Orthorhombic HfTiSi from first principles

The starting structure is a calculated one from the Open Quantum Materials Database.

Method
Our DFT code relaxed the cell in r2SCAN, with our DFT code's soft PAW datasets, plane waves to 500 eV, Gaussian smearing of 0.1 eV. That geometry also served for the hybrid HSE06 (our DFT code). A copy was also relaxed with PBEsol (our DFT code) and the machine-learned potential MACE-MPA-0.

Computing times, on virtual CPUs of a shared AMD EPYC server
Method | k-points | One run
r2SCAN (our DFT code) | 5×8×4 | 70 s on 1 CPU
r2SCAN (VASP) | 5×8×4 | not given
PBEsol (our DFT code) | 5×8×4 | 52 s on 1 CPU
r2SCAN+SOC (our DFT code) | 5×8×4 | 1.8 min on 2 CPUs
MGGAC (VASP) | 5×8×4 | not given
HSE06 (our DFT code) | 5×8×4 | 59 s on 8 CPUs
MACE-MPA-0 | n/a | under 1 s on 1 CPU
One run is the wall time to compute the 12-atom cell from scratch, at fixed geometry with those k-points, plus any analysis of its bands, orbitals and charges, which differs between methods.

HSE06 tends to make a metal's bands too wide and its moments too large, so a GGA is often nearer to measurement. The density of states is a broadened average over interpolated bands, and can be 20% or more from the value at the Fermi level itself.

Structure
data_HfTiSi
_symmetry_space_group_name_H-M 'Pnma'
_symmetry_Int_Tables_number 62
_cell_length_a 6.846
_cell_length_b 3.719
_cell_length_c 8.108
_cell_angle_alpha 90
_cell_angle_beta 90
_cell_angle_gamma 90
loop_
_atom_site_label
_atom_site_fract_x
_atom_site_fract_y
_atom_site_fract_z
Si1 0.2533 0.25 0.1372
Ti1 0.129 0.25 0.4417
Hf1 0.0433 0.25 0.8332

Stability
At 0 K, PBEsol finds no imaginary vibration at the zone centre.

Properties
Property | Method and value
Formation energy (eV/atom) | r2SCAN gives −0.754, PBEsol gives −0.764, MACE-MPA-0 gives −0.747
Volume per atom (Å³) | r2SCAN gives 17.20, PBEsol gives 16.82, MACE-MPA-0 gives 16.98
Bulk modulus (GPa) | PBEsol gives 150, MACE-MPA-0 gives 163
Density of states within 0.4 eV of E_F (states/eV per atom) | r2SCAN gives 0.84, HSE06 gives 0.59, PBEsol gives 0.95
Shear modulus (GPa) | PBEsol gives 74, MACE-MPA-0 gives 80
Debye temperature from elasticity (K) | PBEsol gives 386, MACE-MPA-0 gives 402
Highest phonon at Γ (cm⁻¹) | PBEsol gives 396, MACE-MPA-0 gives 343

It has no band gap in r2SCAN, and the states at the Fermi level are mainly Ti d and Hf d. It has none in HSE06 either.